Nb4SbSe8 (F-43m)

The starting structure is a calculated one from the Alexandria database (agm003671372).

Method
We optimised the atoms and lattice with plane-wave r2SCAN in our DFT code, keeping the symmetry. We then ran the hybrid HSE06 (our DFT code) on the result. For comparison we relaxed it with PBEsol (our DFT code) and the machine-learned potential PET-MAD-S 1.6.

Computing times, on virtual CPUs of a shared AMD EPYC server
Method | k-points | One run
r2SCAN (our DFT code) | 5×5×5 | 59 s on 1 CPU
r2SCAN (VASP) | 5×5×5 | not given
PBEsol (our DFT code) | 5×5×5 | 37 s on 1 CPU
r2SCAN+D3(BJ) (our DFT code) | 5×5×5 | 38 s on 1 CPU
HSE06 (our DFT code) | 5×5×5 | 67 s on 8 CPUs
HISS (our DFT code) | 5×5×5 | 1.9 min on 8 CPUs
PET-MAD-S 1.6 | n/a | under 1 s on 1 CPU
PBEsol+DMFT (w2dynamics) | 6×6×6 | not given
One run is the wall time to compute the 13-atom cell from scratch, at fixed geometry with those k-points, plus any analysis of its bands, orbitals and charges, which differs between methods. DMFT's k-points and times are for primitive cells, which can have fewer atoms, and one run covers its bands and all the iterations of its loop.

HSE06 tends to make a metal's bands too wide and its moments too large, so a GGA is often nearer to measurement. The density of states is a broadened average over interpolated bands, and can be 20% or more from the value at the Fermi level itself.

Properties
Property | Method and value
Formation energy (eV/atom) | r2SCAN gives −0.808, PBEsol gives −0.714, PET-MAD-S 1.6 gives −0.818
Volume per atom (Å³) | r2SCAN gives 23.59, PBEsol gives 22.68, PET-MAD-S 1.6 gives 23.60
Density of states within 0.4 eV of E_F (states/eV per atom) | r2SCAN gives 0.65, HSE06 gives 0.59, PBEsol gives 0.64
Highest phonon at Γ (cm⁻¹) | PBEsol gives 290, PET-MAD-S 1.6 gives 249

It has no band gap in r2SCAN, and the states at the Fermi level are mainly Nb d. It has none in HSE06 or HISS either. Dynamical mean-field theory (PBEsol+DMFT in w2dynamics; U = 3 eV and J = 0.48 eV on Nb d; a static U of 2 eV on Sb p and 3 eV on Se p) describes the paramagnet at 600 K. Such results depend on U and J, and some true Mott insulators stay metals. The paramagnet is a Fermi liquid. It has a mass enhancement of 1.2 and no large unscreened d moment.

Stability
At 0 K, PBEsol finds it unstable, with imaginary vibration at the zone centre (down to 71i cm⁻¹).

Structure
{"space_group": "F-43m (No. 216)", "abc_angstrom": [10.705, 10.705, 10.705], "angles": [90, 90, 90], "sites": [["Se", "16e", 0.1435, 0.1435, 0.1435], ["Se", "16e", 0.1323, 0.1323, 0.6323], ["Nb", "16e", 0.1013, 0.1013, 0.3987], ["Sb", "4a", 0, 0, 0]]}